Relaxed structures: Ni6GeSi

The amount of Al in Ni6GeSi was varied, by putting it in place of one Ni atom (next to 8 Ni and 4 Si) in cells of 32, 16 and 8 atoms. In each cell the atoms and the lattice relaxed.

Ni6GeSi (P4/mmm), relaxed in PBEsol (Quantum ESPRESSO):
{"group": "P4/mmm", "cell": {"a": 3.493, "c": 6.986}, "sites": [["Ge", "1a", 0, 0, 0], ["Ni", "1c", 0.5, 0.5, 0], ["Ni", "1d", 0.5, 0.5, 0.5], ["Ni", "4i", 0, 0.5, 0.2563], ["Si", "1b", 0, 0, 0.5]]}

Al substituting for Ni (next to 8 Ni and 4 Si) in Ni6GeSi (P4/mmm), 4.17% Al, relaxed in PBEsol (Quantum ESPRESSO):
{"group": "I4/mmm", "cell": {"a": 7.046, "c": 13.881}, "sites": [["Al", "2b", 0, 0, 0.5], ["Ge", "8f", 0.25, 0.25, 0.25], ["Ni", "2a", 0, 0, 0], ["Ni", "4c", 0, 0.5, 0], ["Ni", "4d", 0, 0.5, 0.25], ["Ni", "4e", 0, 0, 0.2519], ["Ni", "16n", 0, 0.2503, 0.1234], ["Ni", "16n", 0, 0.2504, 0.3808], ["Si", "8h", 0.238, 0.238, 0]]}

Al substituting for Ni (next to 8 Ni and 4 Si) in Ni6GeSi (P4/mmm), 8.33% Al, relaxed in PBEsol (Quantum ESPRESSO):
{"group": "I4/mmm", "cell": {"a": 5.045, "c": 13.704}, "sites": [["Al", "2b", 0, 0, 0.5], ["Ge", "4d", 0, 0.5, 0.25], ["Ni", "2a", 0, 0, 0], ["Ni", "4e", 0, 0, 0.2521], ["Ni", "16m", 0.2486, 0.2486, 0.1203], ["Si", "4c", 0, 0.5, 0]]}

Al substituting for Ni (next to 8 Ni and 4 Si) in Ni6GeSi (P4/mmm), 16.7% Al, relaxed in PBEsol (Quantum ESPRESSO):
8
Lattice="3.6572 0 0 0 3.6572 0 0 0 6.6608" pbc="T T T"
Ge 0 0 0
Ni 1.829 1.829 0
Ni 1.829 0 1.741
Ni 0 1.829 1.741
Si 0 0 3.33
Al 1.829 1.829 3.33
Ni 1.829 0 4.92
Ni 0 1.829 4.92
